LiCuMn4S8 (F-43m)

LiCuMn4S8 was built from LiTi2S4 (Fd-3m) by replacing 50% of the Li by Cu in an ordered pattern, then replacing Ti by Mn.

How was it computed?
GPAW relaxed the cell in PBE, with GPAW's PBE PAW data sets, plane waves to 550 eV, Gaussian smearing of 0.1 eV. That geometry also served for r2SCAN (our DFT code). A copy was also relaxed with the machine-learned potential SevenNet-l3i5.

Computing times, on virtual CPUs of a shared Intel Xeon (Granite Rapids) server
Method | k-points | One run
PBE (GPAW) | 5×5×5 | 3.4 min on 4 CPUs
r2SCAN (our DFT code) | 5×5×5 | not given
SevenNet-l3i5 | n/a | under 1 s on 1 CPU
One run is the wall time to compute the 14-atom cell from scratch, at fixed geometry with those k-points, plus any analysis of its bands, orbitals and charges, which differs between methods.

The formation energy's elemental references include antiferromagnetic fcc Mn and the S8 molecule. Bulk LiCuMn4S8 was computed with parallel spins. At its relaxed geometry under PBE, one antiparallel start ends about 35 meV per magnetic atom higher, and no other order was tried.

Where are the atoms?
data_LiCuMn4S8
_symmetry_space_group_name_H-M 'F-43m'
_symmetry_Int_Tables_number 216
_cell_length_a 9.79
_cell_length_b 9.79
_cell_length_c 9.79
_cell_angle_alpha 90
_cell_angle_beta 90
_cell_angle_gamma 90
loop_
_atom_site_label
_atom_site_fract_x
_atom_site_fract_y
_atom_site_fract_z
Cu1 0.25 0.25 0.75
Li1 0 0 0
S1 0.1368 0.1368 0.1368
S2 0.1153 0.1153 0.6153
Mn1 0.1253 0.1253 0.3747

What does the calculation predict?
Property | Method and value
Formation energy (eV/atom) | PBE gives −0.662, SevenNet-l3i5 gives −0.649
Spin moment per atom (μB) | PBE gives 0.72, r2SCAN gives 0.99
Volume per atom (Å³) | PBE gives 16.76, SevenNet-l3i5 gives 16.61
Bulk modulus (GPa) | SevenNet-l3i5 gives 78

It has no band gap in PBE, and the states at the Fermi level are mainly Mn d.

What is known of its stability?
At 0 K, SevenNet-l3i5 finds no imaginary vibration at the zone centre.